Crystal record: SrCaMn4O8 (Immm)

The starting structure is that of BaCaGa4O8 (Imm2), with Ga replaced by Mn, and Ba replaced by Sr.

VASP relaxed the atoms and the lattice in PBE+U, with PBE PAW potentials (O, Ca_pv, Mn_pv, Sr_sv), a 520 eV cutoff, Gaussian smearing of 0.05 eV, U = 3.9 eV on Mn d and 6×3×2 k-points along the computed cell's own vectors. r2SCAN was run once at that geometry, with no U, from the same starting spins. The spins are collinear and spin–orbit coupling is left out, so no moment has an orbital part. An atom's moment is the part within a sphere round it, so the atoms' moments needn't add up to the cell's. In a test, such moments on V to Ni lay typically 0.2 to 0.4 μB from measured ordered moments. In a test, a search of spin orders like the one below ended with antiparallel spins for three in four known antiferromagnets, and with parallel ones for seven in eight ferromagnets.

Computing times, on virtual CPUs of a shared Intel Xeon server
Method | k-points | Work | Runs | Total CPU time
PBE+U (VASP) | 6×3×2 | 1 cell of 28 atoms, relaxed | 10 | 5.7 h
r2SCAN (VASP) | 6×3×2 | 1 cell of 28 atoms, fixed geometry | 1 | 72 min
A total includes any relaxation, mostly from another method's geometry, and further runs for band edges, spin states, other properties or references, whose cells and meshes can differ.

The atoms moved far, or the cell changed much in shape, as it relaxed. So its bonds may not be those of the starting structure. The PBE+U formation energy is against the pure elements, each relaxed by the same method but with no U on Mn. It includes the fitted corrections of Wang et al. (2021) that the Materials Project uses: −0.687 eV for each O and −1.668 eV for each Mn. In a test on known compounds, such values lay typically 0.05 eV per atom from measured enthalpies, and over 0.18 in one case of ten. It doesn't show whether the crystal is stable against other compounds.

Property | Method and value
Net spin moment of the 28-atom cell | PBE+U gives 0.00 μB, r2SCAN gives 0.00 μB
Formation energy | PBE+U gives −2.328 eV/atom
Volume | PBE+U gives 13.57 Å³ per atom

In PBE+U the state given has antiparallel spins that cancel, and a gap at the computed k-points. Its spins started with sizes of 5 μB on Mn. The cell was doubled to hold this order. The crystal was first relaxed from a start with parallel spins, and two other patterns of signs were then tried at that geometry. The lower lay 26 meV per atom of Mn below the first state, so it was relaxed in its turn and is the one given. The first had parallel spins, with a net moment of 32.00 μB for this cell. An order that wasn't tried may lie lower. The relaxation kept the symmetry of the atoms and their starting spins. Any distortions of under 0.02 Å were then averaged out. The crystal started in the space group Imm2 and ended in Immm. That change may belong to this one state at 0 K, and need not be seen in a sample.

The crystal is orthorhombic (Immm). Its 28-atom cell in POSCAR format:
SrCaMn4O8
1.0
0 0 -3.826
8.5367 0 0
0 -11.6323 0
O Ca Mn Sr
16 2 8 2
Direct
0.9629 0.2096 0.8237
0.4629 0.2904 0.6763
0.9629 0.2994 0.5
0.4629 0.2006 0
0.4629 0.7096 0.6763
0.9629 0.7904 0.8237
0.9629 0 0.6194
0.9629 0 0.3806
0.4629 0.7096 0.3237
0.9629 0.7904 0.1763
0.4629 0.7994 0
0.9629 0.7006 0.5
0.9629 0.2096 0.1763
0.4629 0.2904 0.3237
0.4629 0.5 0.1194
0.4629 0.5 0.8806
0.4629 0 0.5
0.9629 0.5 0
0.9629 0.2249 0.3425
0.9629 0.2249 0.6575
0.4629 0.2751 0.1575
0.4629 0.2751 0.8425
0.4629 0.7249 0.8425
0.4629 0.7249 0.1575
0.9629 0.7751 0.6575
0.9629 0.7751 0.3425
0.9629 0 0
0.4629 0.5 0.5

Spin moments in μB, in the same order of atoms:
PBE+U: 0.03 −0.03 0.00 0.00 0.03 −0.03 0.00 0.00 −0.03 0.03 0.00 0.00 −0.03 0.03 0.00 0.00 0.00 0.00 3.74 −3.74 −3.74 3.74 −3.74 3.74 3.74 −3.74 0.00 0.00
r2SCAN: 0.03 −0.03 0.00 0.00 0.03 −0.03 0.00 0.00 −0.03 0.03 0.00 0.00 −0.03 0.03 0.00 0.00 0.00 0.00 3.57 −3.57 −3.57 3.57 −3.57 3.57 3.57 −3.57 0.00 0.00